Tetragonal Cs2MgGeS4 from first principles

This crystal was built from K2MgGeS4 (I-42m) by replacing K by Cs.

How was it computed?
VASP relaxed the cell in PBEsol, with PBE PAW potentials (Mg, S, Ge_d, Cs_sv), a 500 eV cutoff, Gaussian smearing of 0.02 eV. A copy was also relaxed with the hybrid HSE06 (VASP), the machine-learned potential PET-MAD-S 1.6 and r2SCAN (GPAW).

Computing times, on virtual CPUs of a shared AMD EPYC server
Method | k-points | One run
PBEsol (VASP) | 5×5×5 | not given
r2SCAN (GPAW) | 5×5×5 | 6.5 min on 4 CPUs
TASK (VASP) | 5×5×5 | not given
B1WC (VASP) | 3×3×3 | not given
HSE06 (VASP) | 3×3×3 | not given
PET-MAD-S 1.6 | n/a | under 1 s on 1 CPU
One run is the wall time to compute the 8-atom cell from scratch, at fixed geometry with those k-points, plus any analysis of its bands, orbitals and charges, which differs between methods. Semilocal runs correct the energies, forces and stresses of B1WC (VASP) and HSE06 (VASP) for a coarse k-mesh, and a single run's time leaves them out.

The formation energy's elemental references include the S8 molecule. The HSE06 k-mesh is coarse, which can put its gap about 0.05 eV off.

Where are the atoms?
The crystal is tetragonal (I-42m). Its primitive cell in POSCAR format:
Cs2MgGeS4
1.0
-4.096 4.096 3.3194
4.096 -4.096 3.3194
4.096 4.096 -3.3194
Mg S Cs Ge
1 4 2 1
Direct
0 0 0
0.4259 0.1315 0
0.8685 0.8685 0.2944
0.1315 0.4259 0
0.5741 0.5741 0.7056
0 0.5 0.5
0.5 0 0.5
0.5 0.5 0

Mg has 4 S at 2.52 Å; Ge has 4 S at 2.25 Å.

What does the calculation predict?
Property | PBEsol | HSE06 | PET-MAD-S 1.6 | r2SCAN
Band gap (eV) | 2.76 | 3.99 | n/a | 3.29
Formation energy (eV/atom) | −1.039 | −1.091 | −1.221 | −1.214
Volume per atom (Å³) | 27.85 | 29.36 | 29.03 | 29.12
Mean static permittivity | 7.6 | n/a | n/a | n/a
Bulk modulus (GPa) | 25 | n/a | 26 | 26
Harmonic-mean electron mass (m_e) | n/a | 0.372 | n/a | n/a
Harmonic-mean hole mass (m_e) | 0.82 | 0.95 | n/a | 0.98

In PBEsol the gap is direct; the valence edge is mainly S p. TASK in the program VASP disagrees on the harmonic-mean electron mass, giving 1.646 m_e.

What is known of its stability?
At 0 K, PBEsol finds no imaginary vibration at the zone centre.